Relaxed structures: LaAlO3

Biaxial strain was applied to LaAlO3 in the (001) plane. Positive strain is tensile. The atoms and the rest of the lattice relaxed, so that the only stress is the imposed one.

LaAlO3 (Pm-3m), +0.75% biaxial strain in the (001) plane, relaxed in PBEsol (Quantum ESPRESSO):
{"group": "P4/mmm", "cell": {"a": 3.804, "c": 3.755}, "sites": [["Al", "1a", 0, 0, 0], ["La", "1d", 0.5, 0.5, 0.5], ["O", "1b", 0, 0, 0.5], ["O", "2f", 0, 0.5, 0]]}

LaAlO3 (Pm-3m), +1.5% biaxial strain in the (001) plane, relaxed in PBEsol (Quantum ESPRESSO):
{"group": "P4/mmm", "cell": {"a": 3.832, "c": 3.736}, "sites": [["Al", "1a", 0, 0, 0], ["La", "1d", 0.5, 0.5, 0.5], ["O", "1b", 0, 0, 0.5], ["O", "2f", 0, 0.5, 0]]}

LaAlO3 (Pm-3m), +1.5% biaxial strain in the (001) plane, other dimensions held, relaxed in PBEsol (Quantum ESPRESSO):
{"group": "P4/mmm", "cell": {"a": 3.832, "c": 3.776}, "sites": [["Al", "1a", 0, 0, 0], ["La", "1d", 0.5, 0.5, 0.5], ["O", "1b", 0, 0, 0.5], ["O", "2f", 0, 0.5, 0]]}
